Relaxed structures: AuGaTe2

Biaxial strain was applied to AuGaTe2 in the (001) plane. Positive strain is tensile. Indices refer to the conventional cell of the ordered crystal (P1). The atoms and the rest of the lattice relaxed, so that the only stress is the imposed one.

AuGaTe2 (P1), -1% biaxial strain in the (001) plane, relaxed in r2SCAN+D3(BJ):
8
Lattice="-4.293 -0.036 0.1375 0.6905 -7.3892 0.1576 1.4405 3.6764 7.1902" pbc="T T T"
Te -0.324 -4.901 0.259
Ga -2.301 -5.802 1.644
Au -3.395 -3.655 2.48
Te -1.257 -2.889 3.897
Te -3.224 0.517 3.856
Ga -1.157 2.104 4.547
Te -0.771 2.023 7.115
Au 1.421 3.668 7.184

AuGaTe2 (P1), -1% biaxial strain in the (001) plane, relaxed in rVV10:
8
Lattice="-4.3947 -0.0429 0.1275 0.6923 -7.3555 0.0724 1.5022 3.7518 7.3652" pbc="T T T"
Te -0.345 -4.804 0.195
Ga -2.365 -5.778 1.591
Au 0.901 -3.535 2.365
Te -1.319 -2.783 3.94
Te -3.259 0.466 3.934
Ga -1.158 2.108 4.642
Te -0.749 2.075 7.268
Au 2.179 -3.608 7.396

AuGaTe2 (P1), -0.5% biaxial strain in the (001) plane, relaxed in r2SCAN+D3(BJ):
8
Lattice="-4.3148 -0.0361 0.1387 0.6939 -7.4266 0.1609 1.4476 3.694 7.1596" pbc="T T T"
Te -0.326 -4.937 0.255
Ga -2.313 -5.829 1.638
Au -3.41 -3.682 2.469
Te -3.241 0.53 3.848
Te -1.261 -2.917 3.874
Ga -1.166 2.116 4.532
Te -0.776 2.047 7.1
Au 1.428 3.686 7.156

AuGaTe2 (P1), -0.5% biaxial strain in the (001) plane, relaxed in rVV10:
8
Lattice="-4.4169 -0.043 0.1275 0.6957 -7.3927 0.0739 1.5112 3.7704 7.3311" pbc="T T T"
Te -0.347 -4.837 0.189
Ga -2.377 -5.803 1.581
Au 0.906 -3.561 2.352
Te -1.325 -2.81 3.915
Te -3.273 0.476 3.922
Ga -1.166 2.118 4.624
Te -0.75 2.101 7.25
Au 2.192 -3.623 7.363

AuGaTe2 (P1), +0.5% biaxial strain in the (001) plane, relaxed in r2SCAN+D3(BJ):
8
Lattice="-4.3582 -0.0359 0.1404 0.6998 -7.5016 0.1698 1.4617 3.7274 7.1029" pbc="T T T"
Au -0.019 -0.007 0.002
Te -0.331 -5.011 0.252
Ga -2.339 -5.883 1.628
Au -3.439 -3.733 2.448
Te -1.269 -2.972 3.831
Te -3.275 0.556 3.833
Ga -1.186 2.14 4.505
Te -0.786 2.093 7.071

AuGaTe2 (P1), +0.5% biaxial strain in the (001) plane, relaxed in rVV10:
8
Lattice="-4.4613 -0.0429 0.1276 0.7016 -7.4673 0.0806 1.5276 3.8041 7.2627" pbc="T T T"
Te -0.352 -4.906 0.178
Ga -2.403 -5.853 1.564
Au 0.916 -3.613 2.327
Te -1.338 -2.867 3.869
Te -3.302 0.496 3.898
Ga -1.183 2.139 4.589
Te -0.756 2.149 7.213
Au 2.217 -3.66 7.303

AuGaTe2 (P1), +1% biaxial strain in the (001) plane, relaxed in r2SCAN+D3(BJ):
8
Lattice="-4.38 -0.0361 0.1421 0.7032 -7.539 0.1751 1.468 3.7425 7.0729" pbc="T T T"
Au -0.019 -0.007 0.006
Te -0.333 -5.048 0.25
Ga -2.351 -5.911 1.623
Au -3.454 -3.76 2.438
Te -1.272 -3 3.809
Te -3.293 0.569 3.826
Ga -1.197 2.152 4.49
Te -0.792 2.114 7.057

AuGaTe2 (P1), +1% biaxial strain in the (001) plane, relaxed in rVV10:
8
Lattice="-4.4835 -0.0431 0.1281 0.7051 -7.5045 0.0845 1.5357 3.8198 7.2307" pbc="T T T"
Te -0.354 -4.942 0.173
Ga -2.415 -5.879 1.558
Au 0.922 -3.639 2.315
Te -1.343 -2.896 3.847
Te -3.317 0.506 3.888
Ga -1.193 2.149 4.574
Te -0.76 2.171 7.195
Au 2.229 -3.68 7.277

AuGaTe2 (P1), +1% biaxial strain in the (001) plane, other dimensions held, relaxed in r2SCAN+D3(BJ):
8
Lattice="-4.3799 -0.0361 0.142 0.7032 -7.5389 0.1703 1.4692 3.7469 7.1258" pbc="T T T"
Au -0.012 -0.004 0.008
Te -0.334 -5.051 0.267
Ga -2.353 -5.916 1.641
Au -3.454 -3.764 2.454
Te -1.274 -2.996 3.824
Te -3.293 0.573 3.854
Ga -1.197 2.159 4.518
Te -0.789 2.121 7.085

AuGaTe2 (P1), +1% biaxial strain in the (001) plane, other dimensions held, relaxed in rVV10:
8
Lattice="-4.4835 -0.043 0.129 0.7051 -7.5044 0.0783 1.536 3.8265 7.2975" pbc="T T T"
Te -0.355 -4.948 0.193
Ga -2.417 -5.884 1.579
Au 0.928 -3.637 2.327
Te -1.338 -2.887 3.859
Te -3.323 0.516 3.925
Ga -1.2 2.159 4.614
Te -0.759 2.176 7.237
Au -2.249 -3.718 7.476
